Computed properties of InMnGaF6 (P312)

The starting structure is a calculated one from the Alexandria database (agm005097125).

Structure relaxed by HSE06 in a DFT program. Also run on that structure: r2SCAN+rVV10. Relaxed separately: r2SCAN and the machine-learned potential PET-OMat-S.

Computing times, on virtual CPUs of a shared AMD EPYC server
Method | k-points | One run
HSE06 | 5×5×4 | 77 s on 4 CPUs
r2SCAN | 5×5×4 | 62 s on 1 CPU
r2SCAN+rVV10 | 5×5×4 | 30 s on 1 CPU
HISS | 3×3×3 | 1.9 min on 1 CPU
PET-OMat-S | n/a | under 1 s on 1 CPU
PBEsol+DMFT (w2dynamics) | 8×8×6 | not given
One run is the wall time to compute the 9-atom cell from scratch, at fixed geometry with those k-points, plus any analysis of its bands, orbitals and charges, which differs between methods. Semilocal runs correct the energies, forces and stresses of HISS for a coarse k-mesh, and a single run's time leaves them out. DMFT's k-points and times are for primitive cells, which can have fewer atoms, and one run covers its bands and all the iterations of its loop.

The formation energy's elemental references include antiferromagnetic fcc Mn. Bulk InMnGaF6 was computed with parallel spins. At its relaxed geometry under PBEsol, the lower of two antiparallel starts ends within 15 meV per magnetic atom, so the true order is left open.

Property | Method and value
Band gap (eV) | HSE06 gives 4.53, r2SCAN gives 3.09, r2SCAN+rVV10 gives 3.05
Formation energy (eV/atom) | HSE06 gives −2.595, r2SCAN gives −2.644
Spin moment per atom (μB) | HSE06 gives 0.56, r2SCAN gives 0.56, r2SCAN+rVV10 gives 0.56
Volume per atom (Å³) | HSE06 gives 17.14, r2SCAN gives 16.50, PET-OMat-S gives 17.33
Bulk modulus (GPa) | PET-OMat-S gives 33
Harmonic-mean electron mass (m_e) | r2SCAN gives 0.514

Dynamical mean-field theory (PBEsol+DMFT in w2dynamics; U = 6.8 eV and J = 0.76 eV on Mn d; a static U of 12 eV on F p) describes the paramagnet at 600 K. Such results depend on U and J, and a gap is typically 0.6 eV off. The paramagnet is an insulator, whose states are 1% Mn d just below the gap and 0% just above. It has a gap of about 4.2 eV and unscreened d moments of up to 4.9 μB.

At 0 K, PBEsol in a DFT program finds no imaginary vibration at the zone centre.

data_InMnGaF6
_symmetry_space_group_name_H-M 'P312'
_symmetry_Int_Tables_number 149
_cell_length_a 5.463
_cell_length_b 5.463
_cell_length_c 5.968
_cell_angle_alpha 90
_cell_angle_beta 90
_cell_angle_gamma 120
loop_
_atom_site_label
_atom_site_fract_x
_atom_site_fract_y
_atom_site_fract_z
F1 0.3636 0.302 0.1795
Mn1 0 0 0
Ga1 0.6667 0.3333 0
In1 0.3333 0.6667 0.5

Mn has 6 F at 2.13 Å; In has 6 F at 2.83 Å; Ga has 6 F at 1.91 Å.